Relaxed structures: Mg5ZnO6

Biaxial strain was applied to Mg5ZnO6 in the (0001) plane. Positive strain is tensile. Indices refer to the conventional cell of the ordered crystal (P-3m1). On the cubic axes of the simpler crystal in which Mg and Zn aren't told apart, (0001) is of the type {111}. The atoms and the rest of the lattice relaxed, so that the only stress is the imposed one.

Mg5ZnO6 (P-3m1), +0.75% biaxial strain in the (0001) plane, relaxed in r2SCAN (VASP):
{"group": "P-3m1", "cell": {"a": 2.999, "c": 14.527}, "sites": [["Mg", "1a", 0, 0, 0], ["Mg", "2d", "1/3", "2/3", 0.1661], ["Mg", "2d", "1/3", "2/3", 0.6678], ["O", "2c", 0, 0, 0.2491], ["O", "2d", "1/3", "2/3", 0.4134], ["O", "2d", "1/3", "2/3", 0.917], ["Zn", "1b", 0, 0, 0.5]]}

Mg5ZnO6 (P-3m1), +0.75% biaxial strain in the (0001) plane, relaxed in PBEsol (VASP):
{"group": "P-3m1", "cell": {"a": 3.009, "c": 14.555}, "sites": [["Mg", "1a", 0, 0, 0], ["Mg", "2d", "1/3", "2/3", 0.1663], ["Mg", "2d", "1/3", "2/3", 0.6672], ["O", "2c", 0, 0, 0.2495], ["O", "2d", "1/3", "2/3", 0.4139], ["O", "2d", "1/3", "2/3", 0.9168], ["Zn", "1b", 0, 0, 0.5]]}

Mg5ZnO6 (P-3m1), +1.5% biaxial strain in the (0001) plane, relaxed in r2SCAN (VASP):
{"group": "P-3m1", "cell": {"a": 3.022, "c": 14.482}, "sites": [["Mg", "1a", 0, 0, 0], ["Mg", "2d", "1/3", "2/3", 0.1662], ["Mg", "2d", "1/3", "2/3", 0.6676], ["O", "2c", 0, 0, 0.2492], ["O", "2d", "1/3", "2/3", 0.4136], ["O", "2d", "1/3", "2/3", 0.9169], ["Zn", "1b", 0, 0, 0.5]]}

Mg5ZnO6 (P-3m1), +1.5% biaxial strain in the (0001) plane, relaxed in PBEsol (VASP):
{"group": "P-3m1", "cell": {"a": 3.031, "c": 14.506}, "sites": [["Mg", "1a", 0, 0, 0], ["Mg", "2d", "1/3", "2/3", 0.1664], ["Mg", "2d", "1/3", "2/3", 0.667], ["O", "2c", 0, 0, 0.2496], ["O", "2d", "1/3", "2/3", 0.4142], ["O", "2d", "1/3", "2/3", 0.9168], ["Zn", "1b", 0, 0, 0.5]]}

Mg5ZnO6 (P-3m1), +2.25% biaxial strain in the (0001) plane, relaxed in r2SCAN (VASP):
{"group": "P-3m1", "cell": {"a": 3.044, "c": 14.436}, "sites": [["Mg", "1a", 0, 0, 0], ["Mg", "2d", "1/3", "2/3", 0.1663], ["Mg", "2d", "1/3", "2/3", 0.6674], ["O", "2c", 0, 0, 0.2494], ["O", "2d", "1/3", "2/3", 0.4138], ["O", "2d", "1/3", "2/3", 0.9169], ["Zn", "1b", 0, 0, 0.5]]}

Mg5ZnO6 (P-3m1), +2.25% biaxial strain in the (0001) plane, relaxed in PBEsol (VASP):
{"group": "P-3m1", "cell": {"a": 3.054, "c": 14.457}, "sites": [["Mg", "1a", 0, 0, 0], ["Mg", "2d", "1/3", "2/3", 0.1665], ["Mg", "2d", "1/3", "2/3", 0.6668], ["O", "2c", 0, 0, 0.2498], ["O", "2d", "1/3", "2/3", 0.4144], ["O", "2d", "1/3", "2/3", 0.9167], ["Zn", "1b", 0, 0, 0.5]]}

Mg5ZnO6 (P-3m1), +2.25% biaxial strain in the (0001) plane, other dimensions held, relaxed in r2SCAN (VASP):
{"group": "P-3m1", "cell": {"a": 3.044, "c": 14.573}, "sites": [["Mg", "1a", 0, 0, 0], ["Mg", "2d", "1/3", "2/3", 0.1662], ["Mg", "2d", "1/3", "2/3", 0.6675], ["O", "2c", 0, 0, 0.2493], ["O", "2d", "1/3", "2/3", 0.4137], ["O", "2d", "1/3", "2/3", 0.9169], ["Zn", "1b", 0, 0, 0.5]]}

Mg5ZnO6 (P-3m1), +2.25% biaxial strain in the (0001) plane, other dimensions held, relaxed in PBEsol (VASP):
{"group": "P-3m1", "cell": {"a": 3.054, "c": 14.604}, "sites": [["Mg", "1a", 0, 0, 0], ["Mg", "2d", "1/3", "2/3", 0.1665], ["Mg", "2d", "1/3", "2/3", 0.6669], ["O", "2c", 0, 0, 0.2497], ["O", "2d", "1/3", "2/3", 0.4143], ["O", "2d", "1/3", "2/3", 0.9167], ["Zn", "1b", 0, 0, 0.5]]}
